Relaxed structures: HfZrO4

In HfZrO4, every O atom was replaced by S or Se. Each began in the structure of HfZrO4, and the atoms and the lattice relaxed within its symmetry.

HfZrS4 (P21/m), relaxed in PBEsol (VASP):
{"group": "P2_1/m", "cell": {"a": 6.499, "b": 3.753, "c": 10.052, "beta": 108.04}, "sites": [["Hf", "2e", 0.2742, 0.25, 0.8202], ["S", "2e", 0.0618, 0.75, 0.3867], ["S", "2e", 0.0677, 0.75, 0.888], ["S", "2e", 0.4284, 0.25, 0.6115], ["S", "2e", 0.4307, 0.25, 0.1101], ["Zr", "2e", 0.2725, 0.25, 0.3192]]}

HfZrSe4 (P21/m), relaxed in PBEsol (VASP):
{"group": "P2_1/m", "cell": {"a": 7.445, "b": 5.3, "c": 8.077, "beta": 90.16}, "sites": [["Hf", "2e", 0.1255, 0.25, 0.1532], ["Se", "2e", 0.1209, 0.75, 0.6319], ["Se", "2e", 0.1233, 0.75, 0.102], ["Se", "2e", 0.3725, 0.25, 0.8999], ["Se", "2e", 0.3729, 0.25, 0.3681], ["Zr", "2e", 0.3747, 0.75, 0.8417]]}
